Relaxed structures: Ti2WSi6

The outermost plane of Si on both faces of a (100) film of Ti2WSi6 was replaced by Al or Ge. The film has 18 atoms in its cell. They relaxed, at the in-plane lattice that an earlier step gave it.

A (100) film of Ti2WSi6, about 8 Å thick ({001} on the underlying tetragonal axes), relaxed in PBEsol (VASP):
18
Lattice="3.1297 0 0 0 9.7821 0 0 0 19.7406" pbc="T T F"
Si 0 6.658 6.71
Si 0 9.7 6.726
Si 0 3.247 6.798
Ti 1.565 1.592 7.842
Ti 1.565 4.95 7.783
W 1.565 8.182 7.959
Si 0 3.266 9.221
Si 0 6.534 9.213
Si 0 0.026 9.266
Si 1.565 1.654 10.519
Si 1.565 4.895 10.474
Si 1.565 8.168 10.527
W 0 6.521 11.782
Ti 0 3.329 11.899
Ti 0 9.753 11.958
Si 1.565 1.673 12.943
Si 1.565 5.003 13.014
Si 1.565 8.044 13.031

A (100) film of Ti2WSi6, about 8 Å thick ({001} on the underlying tetragonal axes), relaxed in PBE (CP2K):
18
Lattice="3.1297 0 0 0 9.7821 0 0 0 19.7406" pbc="T T F"
Si 0 6.666 6.67
Si 0 9.692 6.682
Si 0 3.247 6.762
Ti 1.565 1.588 7.824
Ti 1.565 4.951 7.761
W 1.565 8.183 7.949
Si 0 3.266 9.209
Si 0 6.533 9.205
Si 0 0.027 9.26
Si 1.565 1.654 10.531
Si 1.565 4.894 10.481
Si 1.565 8.169 10.535
W 0 6.52 11.792
Ti 0 3.332 11.916
Ti 0 9.751 11.979
Si 1.565 1.674 12.979
Si 1.565 5.011 13.059
Si 1.565 8.037 13.071

A (100) film of Ti2WSi6, about 8 Å thick ({001} on the underlying tetragonal axes), with Al for the outermost Si, relaxed in PBEsol (VASP):
18
Lattice="3.1297 0 0 0 9.7821 0 0 0 19.3207" pbc="T T F"
Al 0 3.248 6.241
Al 0 6.609 6.307
Al 0 9.751 6.303
Ti 1.565 4.914 7.638
Ti 1.565 1.622 7.666
W 1.565 8.178 7.744
Si 0 3.257 8.993
Si 0 6.543 8.98
Si 0 9.779 9.006
Si 1.565 1.663 10.327
Si 1.565 4.923 10.315
Si 1.565 8.16 10.34
W 0 6.524 11.577
Ti 0 0.007 11.683
Ti 0 3.299 11.654
Al 1.565 4.952 13.018
Al 1.565 8.093 13.014
Al 1.565 1.672 13.08

A (100) film of Ti2WSi6, about 8 Å thick ({001} on the underlying tetragonal axes), with Al for the outermost Si, relaxed in PBE (CP2K):
18
Lattice="3.1297 0 0 0 9.7821 0 0 0 19.3207" pbc="T T F"
Al 0 3.25 6.176
Al 0 6.609 6.263
Al 0 9.752 6.255
Ti 1.565 1.628 7.644
Ti 1.565 4.91 7.618
W 1.565 8.179 7.731
Si 0 0.001 8.995
Si 0 3.261 8.99
Si 0 6.54 8.973
Si 1.565 1.66 10.331
Si 1.565 4.919 10.325
Si 1.565 8.163 10.347
W 0 6.523 11.59
Ti 0 0.011 11.703
Ti 0 3.292 11.676
Al 1.565 1.671 13.144
Al 1.565 4.95 13.065
Al 1.565 8.094 13.058

A (100) film of Ti2WSi6, about 8 Å thick ({001} on the underlying tetragonal axes), with Ge for the outermost Si, relaxed in PBEsol (VASP):
18
Lattice="3.1297 0 0 0 9.7821 0 0 0 19.3207" pbc="T T F"
Ge 0 9.457 5.759
Ge 0 6.914 6.189
Ge 0 3.132 6.459
Ti 1.565 5.046 7.418
Ti 1.565 1.375 7.647
W 1.565 8.319 7.868
Si 0 6.579 8.913
Si 0 3.224 8.975
Si 0 0.006 9.227
Si 1.565 4.914 10.094
Si 1.565 1.696 10.346
Si 1.565 8.124 10.407
W 0 6.384 11.453
Ti 0 3.546 11.674
Ti 0 9.656 11.903
Ge 1.565 1.789 12.862
Ge 1.565 7.789 13.132
Ge 1.565 5.245 13.562

A (100) film of Ti2WSi6, about 8 Å thick ({001} on the underlying tetragonal axes), with Ge for the outermost Si, relaxed in PBE (CP2K):
18
Lattice="3.1297 0 0 0 9.7821 0 0 0 19.3207" pbc="T T F"
Ge 0 9.459 5.654
Ge 0 6.906 6.114
Ge 0 3.125 6.376
Ti 1.565 5.04 7.413
Ti 1.565 1.365 7.635
W 1.565 8.325 7.851
Si 0 6.579 8.909
Si 0 3.22 8.953
Si 0 0.009 9.23
Si 1.565 4.912 10.091
Si 1.565 1.7 10.368
Si 1.565 8.123 10.412
W 0 6.377 11.47
Ti 0 3.556 11.686
Ti 0 9.662 11.908
Ge 1.565 1.795 12.944
Ge 1.565 7.797 13.207
Ge 1.565 5.244 13.667
